Crystal record: Fe2CoPdB4 (Pm)

This crystal was derived from Fe2CoNiB4 (Pm; itself made from FeB by substitution) by replacing Ni by Pd.

How was it computed?
Structure relaxed by PBEsol in the program VASP. Relaxed separately: the machine-learned potential PET-OMat-S.

Computing times, on virtual CPUs of a shared server
Method | k-points | One run
PBEsol (VASP) | 9×12×7 | 3.9 min on 8 CPUs
PET-OMat-S | n/a | under 1 s on 1 CPU
One run is the wall time to compute the 8-atom cell from scratch, at fixed geometry with those k-points, plus any analysis of its bands, orbitals and charges, which differs between methods.

The density of states is a broadened average over interpolated bands, and can be 20% or more from the value at the Fermi level itself. Bulk Fe2CoPdB4 was computed with parallel spins. At its relaxed geometry under PBEsol, one antiparallel start ends within 15 meV per magnetic atom, so the true order is left open.

What does the calculation predict?
Formation energy (eV/atom): PBEsol gives −0.320, PET-OMat-S gives −0.217
Spin moment per atom (μB): PBEsol gives 0.14
Volume per atom (Å³): PBEsol gives 8.26, PET-OMat-S gives 8.55
Bulk modulus (GPa): PET-OMat-S gives 249
Density of states at E_F (states/eV per atom): PBEsol gives 0.49

It has no band gap in PBEsol, and the states at the Fermi level are mainly Fe d.

What is known of its stability?
At 0 K, PET-OMat-S finds no imaginary vibration in a supercell of 64 atoms.

Where are the atoms?
The crystal is monoclinic, Pm (No. 6), with a = 4.039 Å, b = 3.033 Å, c = 5.398 Å, β = 92.5°. Its sites are B 1b (0.871, 1/2, 0.047), 1a (0.115, 0, 0.990), 1a (0.401, 0, 0.449), 1b (0.620, 1/2, 0.519); Fe 1b (0.374, 1/2, 0.174), 1a (0.627, 0, 0.833); Co 1a (0.874, 0, 0.311); Pd 1b (0.119, 1/2, 0.676).